Relaxed structures: Ni4AgAl5

One point defect at a time was put into Ni4AgAl5: Ag vacancy; Ni-on-Ag antisite. The perfect cell has 40 atoms. Its lattice was held, and the atoms relaxed.

Ni4AgAl5 (P4/mmm), relaxed in r2SCAN+rVV10:
{"group": "P4/mmm", "cell": {"a": 2.875, "c": 15.144}, "sites": [["Ag", "1a", 0, 0, 0], ["Al", "1d", 0.5, 0.5, 0.5], ["Al", "2h", 0.5, 0.5, 0.1272], ["Al", "2h", 0.5, 0.5, 0.3135], ["Ni", "2g", 0, 0, 0.2184], ["Ni", "2g", 0, 0, 0.407]]}

A neutral Ag vacancy in Ni4AgAl5 (P4/mmm), 40-atom cell, relaxed in r2SCAN:
{"group": "I4/mmm", "cell": {"a": 5.762, "c": 30.385}, "sites": [["Ag", "2b", 0, 0, 0.5], ["Ag", "4c", 0, 0.5, 0], ["Al", "8f", 0.25, 0.25, 0.25], ["Al", "16m", 0.2463, 0.2463, 0.0617], ["Al", "16m", 0.2486, 0.2486, 0.3444], ["Ni", "4e", 0, 0, 0.1082], ["Ni", "4e", 0, 0, 0.2021], ["Ni", "4e", 0, 0, 0.2967], ["Ni", "4e", 0, 0, 0.3929], ["Ni", "8g", 0, 0.5, 0.1077], ["Ni", "8g", 0, 0.5, 0.203]]}

A neutral Ag vacancy in Ni4AgAl5 (P4/mmm), 40-atom cell, relaxed in PBEsol:
{"group": "I4/mmm", "cell": {"a": 5.756, "c": 30.3}, "sites": [["Ag", "2b", 0, 0, 0.5], ["Ag", "4c", 0, 0.5, 0], ["Al", "8f", 0.25, 0.25, 0.25], ["Al", "16m", 0.2456, 0.2456, 0.0609], ["Al", "16m", 0.2483, 0.2483, 0.3447], ["Ni", "4e", 0, 0, 0.108], ["Ni", "4e", 0, 0, 0.2018], ["Ni", "4e", 0, 0, 0.2968], ["Ni", "4e", 0, 0, 0.3937], ["Ni", "8g", 0, 0.5, 0.1072], ["Ni", "8g", 0, 0.5, 0.2027]]}

A neutral Ag vacancy in Ni4AgAl5 (P4/mmm), 40-atom cell, relaxed in r2SCAN+rVV10:
{"group": "I4/mmm", "cell": {"a": 5.75, "c": 30.287}, "sites": [["Ag", "2b", 0, 0, 0.5], ["Ag", "4c", 0, 0.5, 0], ["Al", "8f", 0.25, 0.25, 0.25], ["Al", "16m", 0.2459, 0.2459, 0.0613], ["Al", "16m", 0.2485, 0.2485, 0.3445], ["Ni", "4e", 0, 0, 0.1082], ["Ni", "4e", 0, 0, 0.202], ["Ni", "4e", 0, 0, 0.2967], ["Ni", "4e", 0, 0, 0.3932], ["Ni", "8g", 0, 0.5, 0.1075], ["Ni", "8g", 0, 0.5, 0.2029]]}

A neutral Ni-on-Ag antisite in Ni4AgAl5 (P4/mmm), 40-atom cell, relaxed in r2SCAN:
{"group": "I4/mmm", "cell": {"a": 5.762, "c": 30.385}, "sites": [["Ag", "2b", 0, 0, 0.5], ["Ag", "4c", 0, 0.5, 0], ["Al", "8f", 0.25, 0.25, 0.25], ["Al", "16m", 0.2422, 0.2422, 0.0606], ["Al", "16m", 0.2482, 0.2482, 0.3448], ["Ni", "2a", 0, 0, 0], ["Ni", "4e", 0, 0, 0.109], ["Ni", "4e", 0, 0, 0.2025], ["Ni", "4e", 0, 0, 0.2969], ["Ni", "4e", 0, 0, 0.3952], ["Ni", "8g", 0, 0.5, 0.1075], ["Ni", "8g", 0, 0.5, 0.2027]]}

A neutral Ni-on-Ag antisite in Ni4AgAl5 (P4/mmm), 40-atom cell, relaxed in PBEsol:
{"group": "I4/mmm", "cell": {"a": 5.756, "c": 30.3}, "sites": [["Ag", "2b", 0, 0, 0.5], ["Ag", "4c", 0, 0.5, 0], ["Al", "8f", 0.25, 0.25, 0.25], ["Al", "16m", 0.2424, 0.2424, 0.0601], ["Al", "16m", 0.2482, 0.2482, 0.345], ["Ni", "2a", 0, 0, 0], ["Ni", "4e", 0, 0, 0.1086], ["Ni", "4e", 0, 0, 0.2023], ["Ni", "4e", 0, 0, 0.2971], ["Ni", "4e", 0, 0, 0.3956], ["Ni", "8g", 0, 0.5, 0.1071], ["Ni", "8g", 0, 0.5, 0.2025]]}

A neutral Ni-on-Ag antisite in Ni4AgAl5 (P4/mmm), 40-atom cell, relaxed in r2SCAN+rVV10:
{"group": "I4/mmm", "cell": {"a": 5.75, "c": 30.287}, "sites": [["Ag", "2b", 0, 0, 0.5], ["Ag", "4c", 0, 0.5, 0], ["Al", "8f", 0.25, 0.25, 0.25], ["Al", "16m", 0.2423, 0.2423, 0.0604], ["Al", "16m", 0.2482, 0.2482, 0.3449], ["Ni", "2a", 0, 0, 0], ["Ni", "4e", 0, 0, 0.1089], ["Ni", "4e", 0, 0, 0.2025], ["Ni", "4e", 0, 0, 0.297], ["Ni", "4e", 0, 0, 0.3953], ["Ni", "8g", 0, 0.5, 0.1073], ["Ni", "8g", 0, 0.5, 0.2027]]}
